Relaxed structures: Sn2HgSeTe2

Biaxial strain was applied to Sn2HgSeTe2 in the (0001) plane. Positive strain is tensile. Indices refer to the conventional cell of the ordered crystal (P-3m1). The atoms and the rest of the lattice relaxed, so that the only stress is the imposed one.

Sn2HgSeTe2 (P-3m1), -0.5% biaxial strain in the (0001) plane, relaxed in PBE (VASP):
{"group": "P-3m1", "cell": {"a": 4.398, "c": 10.63}, "sites": [["Hg", "1b", 0, 0, 0.5], ["Se", "1a", 0, 0, 0], ["Sn", "2d", "1/3", "2/3", 0.8429], ["Te", "2d", "1/3", "2/3", 0.3307]]}

Sn2HgSeTe2 (P-3m1), -1% biaxial strain in the (0001) plane, relaxed in PBE (VASP):
{"group": "P-3m1", "cell": {"a": 4.376, "c": 10.704}, "sites": [["Hg", "1b", 0, 0, 0.5], ["Se", "1a", 0, 0, 0], ["Sn", "2d", "1/3", "2/3", 0.8425], ["Te", "2d", "1/3", "2/3", 0.3304]]}

Sn2HgSeTe2 (P-3m1), -1.5% biaxial strain in the (0001) plane, relaxed in PBE (VASP):
{"group": "P-3m1", "cell": {"a": 4.354, "c": 10.782}, "sites": [["Hg", "1b", 0, 0, 0.5], ["Se", "1a", 0, 0, 0], ["Sn", "2d", "1/3", "2/3", 0.8422], ["Te", "2d", "1/3", "2/3", 0.33]]}

Sn2HgSeTe2 (P-3m1), -1.5% biaxial strain in the (0001) plane, other dimensions held, relaxed in PBE (VASP):
{"group": "P-3m1", "cell": {"a": 4.354, "c": 10.559}, "sites": [["Hg", "1b", 0, 0, 0.5], ["Se", "1a", 0, 0, 0], ["Sn", "2d", "1/3", "2/3", 0.843], ["Te", "2d", "1/3", "2/3", 0.3306]]}
